Cubic PdAgZnIn from first principles

The starting structure is a calculated one from the Alexandria database (agm001349025).

Method
r2SCAN: meta-GGA DFT (our DFT code), gave the structure
HSE06: hybrid DFT (our DFT code), relaxed for itself
PBEsol: plane-wave DFT (our DFT code), relaxed for itself
RPA@r2SCAN: random-phase approximation (VASP), at the r2SCAN geometry

Computing times, on virtual CPUs of a shared Intel Xeon server
Method | k-points | One run
r2SCAN (our DFT code) | 11×11×11 | 64 s on 1 CPU
r2SCAN (GPAW) | 11×11×11 | not given
PBEsol (our DFT code) | 11×11×11 | 82 s on 1 CPU
mBEEF (VASP) | 11×11×11 | not given
r2SCAN+SOC (our DFT code) | 11×11×11 | 2.5 min on 1 CPU
HSE06 (our DFT code) | 9×9×9 | 82 s on 6 CPUs
RPA@r2SCAN (VASP) | n/a | not given
One run is the wall time to compute the 4-atom cell from scratch, at fixed geometry with those k-points, plus any analysis of its bands, orbitals and charges, which differs between methods. The RPA's time for a cell covers about twenty starts of its program, on the primitive cell and several k-meshes, which count as one run.

The RPA's numerical error is about 5 meV per atom in a crystal with a clear gap and 15 in one without, or at times three times that, so it doesn't resolve smaller differences. The Fermi velocity is from interpolated bands, which at times puts it 10 to 20% too low. HSE06 tends to make a metal's bands too wide and its moments too large, so a GGA is often nearer to measurement. The density of states is a broadened average over interpolated bands, and can be 20% or more from the value at the Fermi level itself.

Properties
Property | r2SCAN | HSE06 | PBEsol | RPA@r2SCAN
Formation energy (eV/atom) | −0.275 | −0.367 | −0.271 | −0.310
Volume per atom (Å³) | 16.59 | 16.87 | 16.25 | n/a
Bulk modulus (GPa) | 119 | 109 | 126 | n/a
Density of states at E_F (states/eV per atom) | 0.27 | 0.24 | 0.28 | n/a
Shear modulus (GPa) | 21 | 24 | 21 | n/a
Highest phonon at Γ (cm⁻¹) | n/a | 151 | 160 | n/a
Mean Fermi velocity (10⁵ m/s) | 13.1 | 14.5 | 12.4 | n/a

It has no band gap in r2SCAN. It has none in HSE06 either.

Stability
At 0 K, PBEsol finds no imaginary vibration at the zone centre, though the machine-learned potential PET-OMat-S finds a vibration that is very soft or unstable.

Structure
The crystal is cubic (F-43m). Its primitive cell in extended XYZ format, in Å:
4
Lattice="0 3.2133 3.2133 3.2133 0 3.2133 3.2133 3.2133 0" pbc="T T T"
Zn 4.82 4.82 4.82
Pd 0 0 0
Ag 3.213 3.213 3.213
In 1.607 1.607 1.607